Relaxed structures: KLaPdO3

Biaxial strain was applied to KLaPdO3 in the (010) plane. Positive strain is tensile. The atoms and the rest of the lattice relaxed, so that the only stress is the imposed one.

KLaPdO3 (C2/m), -1.6% biaxial strain in the (010) plane, relaxed in PBE (VASP):
{"group": "C2/m", "cell": {"a": 13.287, "b": 4.029, "c": 7.504, "beta": 105.41}, "sites": [["K", "4i", 0.1421, 0.5, 0.5647], ["La", "4i", 0.1508, 0.5, 0.0843], ["O", "4i", 0.0078, 0.5, 0.8044], ["O", "4i", 0.153, 0, 0.2855], ["O", "4i", 0.1672, 0, 0.8623], ["Pd", "4i", 0.0061, 0, 0.7727]]}

KLaPdO3 (C2/m), -0.8% biaxial strain in the (010) plane, relaxed in PBE (VASP):
{"group": "C2/m", "cell": {"a": 13.396, "b": 4.015, "c": 7.565, "beta": 105.41}, "sites": [["K", "4i", 0.1423, 0.5, 0.5651], ["La", "4i", 0.1506, 0.5, 0.0837], ["O", "4i", 0.0077, 0.5, 0.8072], ["O", "4i", 0.1518, 0, 0.2841], ["O", "4i", 0.1673, 0, 0.8632], ["Pd", "4i", 0.0066, 0, 0.7735]]}

KLaPdO3 (C2/m), +0.8% biaxial strain in the (010) plane, relaxed in PBE (VASP):
{"group": "C2/m", "cell": {"a": 13.612, "b": 3.99, "c": 7.687, "beta": 105.41}, "sites": [["K", "4i", 0.1427, 0.5, 0.5659], ["La", "4i", 0.1501, 0.5, 0.0823], ["O", "4i", 0.0075, 0.5, 0.8124], ["O", "4i", 0.1494, 0, 0.2809], ["O", "4i", 0.1673, 0, 0.8651], ["Pd", "4i", 0.0076, 0, 0.7755]]}

KLaPdO3 (C2/m), +1.6% biaxial strain in the (010) plane, relaxed in PBE (VASP):
{"group": "C2/m", "cell": {"a": 13.72, "b": 3.978, "c": 7.748, "beta": 105.41}, "sites": [["K", "4i", 0.1428, 0.5, 0.5664], ["La", "4i", 0.1498, 0.5, 0.0816], ["O", "4i", 0.0075, 0.5, 0.815], ["O", "4i", 0.1484, 0, 0.2792], ["O", "4i", 0.1672, 0, 0.8662], ["Pd", "4i", 0.008, 0, 0.7766]]}

KLaPdO3 (C2/m), +1.6% biaxial strain in the (010) plane, other dimensions held, relaxed in PBE (VASP):
{"group": "C2/m", "cell": {"a": 13.72, "b": 4.002, "c": 7.748, "beta": 105.41}, "sites": [["K", "4i", 0.1427, 0.5, 0.5667], ["La", "4i", 0.1498, 0.5, 0.0814], ["O", "4i", 0.0075, 0.5, 0.8146], ["O", "4i", 0.1482, 0, 0.2781], ["O", "4i", 0.1672, 0, 0.8663], ["Pd", "4i", 0.008, 0, 0.7777]]}
